Trigonal Mg4Te5O3 from first principles

This crystal was derived from MgO2 (Pa-3) by replacing 62.5% of the O by Te in an ordered pattern.

How was it computed?
r2SCAN: meta-GGA DFT (VASP), gave the structure
HSE06: hybrid DFT (VASP), at the r2SCAN geometry
PBEsol: plane-wave DFT (VASP), relaxed for itself

Computing times, on virtual CPUs of a shared Intel Xeon server
Method | k-points | One run
r2SCAN (VASP) | 4×4×4 | 3.8 min on 1 CPU
PBEsol (VASP) | 4×4×4 | 87 s on 1 CPU
SCAN (VASP) | 4×4×4 | 6.5 min on 1 CPU
rMS-RPBEl (VASP) | 4×4×4 | 3.5 min on 1 CPU
B1WC (VASP) | 3×3×3 | 6.6 min on 4 CPUs
HSE06 (VASP) | 3×3×3 | 7.1 min on 4 CPUs
One run is the wall time to compute the 12-atom cell from scratch, at fixed geometry with those k-points, plus any analysis of its bands, orbitals and charges, which differs between methods. Semilocal runs correct the energies, forces and stresses of B1WC (VASP) and HSE06 (VASP) for a coarse k-mesh, and a single run's time leaves them out.

An atom moved by 1.2 Å as the cell relaxed, so its bonds may not be those that it was built with. A machine-learned potential finds that this structure, once disturbed, distorts and gains at least 168 meV per atom. Spin-orbit coupling is left out of the properties listed below, though the crystal holds Te. The HSE06 k-mesh is coarse, which can put its gap about 0.05 eV off.

Where are the atoms?
The crystal is trigonal (R3). Its primitive cell in extended XYZ format, in Å:
12
Lattice="6.2615 0.0307 -0.0307 0.0307 6.2615 -0.0307 -0.0307 -0.0307 6.2615" pbc="T T T"
Te 2.374 2.592 2.427
Te 0.755 3.87 5.476
Te 5.452 2.337 0.779
Te 5.707 0.688 3.857
Te 3.835 5.52 0.493
O 3.625 3.858 3.59
O 0.742 5.756 2.606
O 2.61 0.479 5.519
Mg 0.997 0.035 0.62
Mg 2.681 5.796 3.55
Mg 3.15 2.496 5.234
Mg 5.642 4.143 3.05

What does the calculation predict?
Band gap (eV): r2SCAN gives 0.40, HSE06 gives 0.79, PBEsol gives 0.20
Formation energy (eV/atom): r2SCAN gives −1.058, PBEsol gives −1.000
Volume per atom (Å³): r2SCAN gives 20.46, PBEsol gives 19.77
Bulk modulus (GPa): PBEsol gives 58

In r2SCAN the gap is indirect; the valence edge is mainly Te p.

What is known of its stability?
At 0 K, PBEsol finds no imaginary vibration at the zone centre, though the machine-learned potential PET-OMAD-S finds it unstable, with imaginary vibration at the zone centre (down to 31i cm⁻¹).